Orthorhombic PSe2F from first principles

This crystal was built from NbO2F (Amm2) by replacing O by Se, then replacing Nb by P.

Method
PBEsol: plane-wave DFT (GPAW), gave the structure
PET-MAD-S 1.6: machine-learned potential, relaxed for itself

Computing times, on virtual CPUs of a shared server
Method | k-points | One run
PBEsol (GPAW) | 9×5×5 | 3.5 min on 2 CPUs
PET-MAD-S 1.6 | n/a | under 1 s on 1 CPU
One run is the wall time to compute the 8-atom cell from scratch, at fixed geometry with those k-points, plus any analysis of its bands, orbitals and charges, which differs between methods.

An atom moved by 0.8 Å as the cell relaxed, so its bonds may not be those that it was built with. A machine-learned potential finds that this structure, once disturbed, distorts and gains at least 279 meV per atom. The formation energy's elemental references include orthorhombic P.

Structure
Orthorhombic, Amm2 (No. 38), with a = 3.780 Å, b = 10.309 Å, c = 11.273 Å
Se 2b (1/2, 0, 0.0539), 2a (0, 0, 0.7531), 4d (0, 0.3163, 0.0373)
F 2b (1/2, 0, 0.4229), 2a (0, 0, 0.3083)
P 2a (0, 0, 0.4494), 2a (0, 0, 0.9378)

Properties
Property | Method and value
Formation energy (eV/atom) | PBEsol gives −0.424, PET-MAD-S 1.6 gives −0.541
Volume per atom (Å³) | PBEsol gives 27.45, PET-MAD-S 1.6 gives 28.34

It has no band gap in PBEsol.

Stability
At 0 K, PET-MAD-S 1.6 finds it unstable, with imaginary vibration at the zone centre (down to 482i cm⁻¹).